Tetragonal FeAu9Zn2 from first principles

FeAu9Zn2 was derived from FePd9Zn2 (P4/mmm) by replacing Pd by Au.

We optimised the atoms and lattice with plane-wave PBEsol in GPAW, keeping the symmetry. We then ran r2SCAN (VASP) on the result. For comparison we relaxed it with the machine-learned potential PET-OMat-S.

Computing times, on virtual CPUs of a shared AMD EPYC server
Method | k-points | One run
PBEsol (GPAW) | 8×8×3 | 5.3 min on 8 CPUs
r2SCAN (VASP) | 8×8×3 | not given
MS-B86bl (VASP) | 8×8×3 | not given
PET-OMat-S | n/a | under 1 s on 1 CPU
PBEsol+DMFT (w2dynamics) | 8×8×4 | not given
One run is the wall time to compute the 12-atom cell from scratch, at fixed geometry with those k-points, plus any analysis of its bands, orbitals and charges, which differs between methods. DMFT's k-points and times are for primitive cells, which can have fewer atoms, and one run covers its bands and all the iterations of its loop.

The density of states is a broadened average over interpolated bands, and can be 20% or more from the value at the Fermi level itself. The spins were started parallel, and another order may lie lower.

Formation energy (eV/atom): PBEsol gives −0.024, PET-OMat-S gives −0.044
Spin moment per atom (μB): PBEsol gives 0.27, r2SCAN gives 0.28
Volume per atom (Å³): PBEsol gives 16.35, PET-OMat-S gives 17.08
Bulk modulus (GPa): PET-OMat-S gives 126
Density of states within 0.4 eV of E_F (states/eV per atom): PBEsol gives 0.62, r2SCAN gives 0.43

It has no band gap in PBEsol, and the states at the Fermi level are mainly Fe d and Au d. Dynamical mean-field theory (PBEsol+DMFT in w2dynamics; U = 6.6 eV and J = 0.82 eV on Fe d) describes the paramagnet at 600 K. Such results depend on U and J. The paramagnet is a metal whose carriers scatter off the localised d electrons of Fe, so no mass enhancement is given. It has unscreened d moments of up to 2.8 μB.

At 0 K, PET-OMat-S finds a vibration that is very soft or unstable.

The crystal is tetragonal (P4/mmm). Its primitive cell in JSON:
{"lattice_angstrom": [[4.0207, 0.0, 0.0], [0.0, 4.0207, 0.0], [0.0, 0.0, 12.1388]], "species": ["Fe", "Zn", "Zn", "Au", "Au", "Au", "Au", "Au", "Au", "Au", "Au", "Au"], "fractional": [[0.0, 0.0, 0.0], [0.0, 0.0, 0.3325], [0.0, 0.0, 0.6675], [0.5, 0.5, 0.0], [0.0, 0.5, 0.5], [0.5, 0.0, 0.5], [0.5, 0.5, 0.3325], [0.5, 0.5, 0.6675], [0.0, 0.5, 0.165], [0.0, 0.5, 0.835], [0.5, 0.0, 0.165], [0.5, 0.0, 0.835]]}